Computed properties of HfWZr2Si4 (Pmm2)

This crystal was built from HfWTi2Si4 (Pmm2; itself made from TiSi by substitution) by replacing Ti by Zr.

How was it computed?
Structure relaxed by PBEsol in a DFT program. Relaxed separately: the hybrid HSE06, r2SCAN and the hybrid HISS.

Computing times, on virtual CPUs of a shared AMD EPYC server
Method | k-points | One run
PBEsol | 12×4×7 | 85 s on 1 CPU
r2SCAN | 12×4×7 | 71 s on 1 CPU
HISS | 10×3×6 | 2.3 min on 4 CPUs
HSE06 | 10×3×6 | 2.6 min on 4 CPUs
One run is the wall time to compute the 8-atom cell from scratch, at fixed geometry with those k-points, plus any analysis of its bands, orbitals and charges, which differs between methods.

The cell's proportions changed by 32% as it relaxed. A machine-learned potential finds that this structure, once disturbed, distorts and gains at least 263 meV per atom. HSE06 tends to make a metal's bands too wide and its moments too large, so a GGA is often nearer to measurement. HISS tends to make a metal's bands too wide and its moments too large, so a GGA is often nearer to measurement. HISS is a doubly range-separated hybrid on PBE, with exact exchange only at middle range. The density of states is a broadened average over interpolated bands, and can be 20% or more from the value at the Fermi level itself.

Where are the atoms?
The crystal is orthorhombic (Pmm2). Its primitive cell in POSCAR format:
HfWZr2Si4
1.0
3.6785 0 0
0 7.5211 0
0 0 4.8563
Si Zr Hf W
4 2 1 1
Direct
0 0.7488 0.6211
0 0.2512 0.6211
0.5 0.2599 0.0104
0.5 0.7401 0.0104
0.5 0.5 0.4768
0.5 0 0.583
0 0 0.0894
0 0.5 0.9939

What does the calculation predict?
Formation energy (eV/atom): PBEsol gives −0.420, HSE06 gives −0.370, r2SCAN gives −0.346
Volume per atom (Å³): PBEsol gives 16.79, HSE06 gives 17.17, r2SCAN gives 17.29, HISS gives 17.08
Density of states at E_F (states/eV per atom): PBEsol gives 0.51, HSE06 gives 0.35, r2SCAN gives 0.46, HISS gives 0.33
Highest phonon at Γ (cm⁻¹): PBEsol gives 387, HSE06 gives 399, r2SCAN gives 390, HISS gives 413

It has no band gap in PBEsol. It has none in HISS or HSE06 either. The machine-learned potential SevenNet-0 has no result, as it relaxes the parent to another structure.

What is known of its stability?
At 0 K, PBEsol finds it unstable against strain.